Crystal record: La12AlGaAs2 (I4/mmm)

La12AlGaAs2 was derived from La6GaAs (P4/mmm; itself made from La3Sn by substitution) by replacing 50% of the Ga by Al in an ordered pattern.

Method
PBE: plane-wave DFT (VASP), gave the structure
PET-OMat-S: machine-learned potential, relaxed for itself

Computing times, on virtual CPUs of a shared server
Method | k-points | One run
PBE (VASP) | 5×5×5 | 5.7 min on 16 CPUs
r2SCAN (VASP) | 5×5×5 | 11 min on 12 CPUs
PET-OMat-S | n/a | under 1 s on 1 CPU
One run is the wall time to compute the 16-atom cell from scratch, at fixed geometry with those k-points, plus any analysis of its bands, orbitals and charges, which differs between methods.

The density of states is a broadened average over interpolated bands, and can be 20% or more from the value at the Fermi level itself. The k-mesh alone can make changes of about 3% in the density of states, so its trend here is hardly resolved.

Structure
The crystal is tetragonal (I4/mmm). Its primitive cell in POSCAR format:
La12AlGaAs2
1.0
-4.9126 4.9126 0
-4.9126 -4.9126 0
4.9126 0 9.8359
Al Ga As La
1 1 2 12
Direct
0 0 0
0.5 0.5 0
0.2496 0.2496 0.4992
0.7504 0.7504 0.5008
0.877 0.877 0.2548
0.3777 0.3777 0.2548
0.3777 0.877 0.2548
0.877 0.3777 0.2548
0 0.5 0
0.5 0 0
0.123 0.123 0.7452
0.6223 0.6223 0.7452
0.6223 0.123 0.7452
0.123 0.6223 0.7452
0.25 0.75 0.5
0.75 0.25 0.5

Properties
Property | Method and value
Formation energy (eV/atom) | PBE gives −0.388, PET-OMat-S gives −0.384
Volume per atom (Å³) | PBE gives 29.67, PET-OMat-S gives 29.47
Bulk modulus (GPa) | PET-OMat-S gives 42
Density of states within 0.4 eV of E_F (states/eV per atom) | PBE gives 1.20

It has no band gap in PBE, and the states at the Fermi level are mainly La d.

Stability
At 0 K, PET-OMat-S finds no imaginary vibration in a supercell of 64 atoms.